YZrFeGe2 (C2/m)

YZrFeGe2 was built from ScZrFeGe2 (C2/m) by replacing Sc by Y.

The geometry is from r2SCAN (our DFT code, 500 eV cutoff) under symmetry constraints. Values from the hybrid HSE06 (our DFT code), PBEsol (our DFT code) and the machine-learned potential MACE-MPA-0 follow a separate relaxation.

Computing times, on virtual CPUs of a shared AMD EPYC server
Method | k-points | One run
r2SCAN (our DFT code) | 10×10×4 | 2.7 min on 1 CPU
r2SCAN (GPAW) | 10×10×4 | not given
PBEsol (our DFT code) | 10×10×4 | 1.8 min on 1 CPU
r2SCAN+rVV10 (our DFT code) | 10×10×4 | 53 s on 2 CPUs
HSE06 (our DFT code) | 10×10×4 | 94 s on 12 CPUs
MACE-MPA-0 | n/a | under 1 s on 1 CPU
One run is the wall time to compute the 10-atom cell from scratch, at fixed geometry with those k-points, plus any analysis of its bands, orbitals and charges, which differs between methods.

The properties listed below are for a state with no moment on Fe. HSE06 tends to make a metal's bands too wide and its moments too large, so a GGA is often nearer to measurement. The density of states is a broadened average over interpolated bands, and can be 20% or more from the value at the Fermi level itself. The k-mesh alone can make changes of about 3% in the density of states, so its trend here is hardly resolved.

data_YZrFeGe2
_symmetry_space_group_name_H-M 'C2/m'
_symmetry_Int_Tables_number 12
_cell_length_a 10.269
_cell_length_b 4.088
_cell_length_c 9.964
_cell_angle_alpha 90
_cell_angle_beta 119.67
_cell_angle_gamma 90
loop_
_atom_site_label
_atom_site_fract_x
_atom_site_fract_y
_atom_site_fract_z
Y1 0.0061 0 0.1756
Fe1 0.2793 0 0.1272
Ge1 0.6602 0 0.0764
Ge2 0.515 0 0.3766
Zr1 0.1807 0 0.5994

Property | Method and value
Formation energy (eV/atom) | r2SCAN gives −0.585, HSE06 gives −0.445, PBEsol gives −0.718, MACE-MPA-0 gives −0.646
Volume per atom (Å³) | r2SCAN gives 18.17, HSE06 gives 18.03, PBEsol gives 17.71, MACE-MPA-0 gives 18.50
Bulk modulus (GPa) | MACE-MPA-0 gives 106
Density of states at E_F (states/eV per atom) | r2SCAN gives 0.63, HSE06 gives 0.44, PBEsol gives 0.70
Highest phonon at Γ (cm⁻¹) | PBEsol gives 323, MACE-MPA-0 gives 287

It has no band gap in r2SCAN, and the states at the Fermi level are mainly Fe d and Zr d. It has none in HSE06 either.

At 0 K, PBEsol finds no imaginary vibration at the zone centre.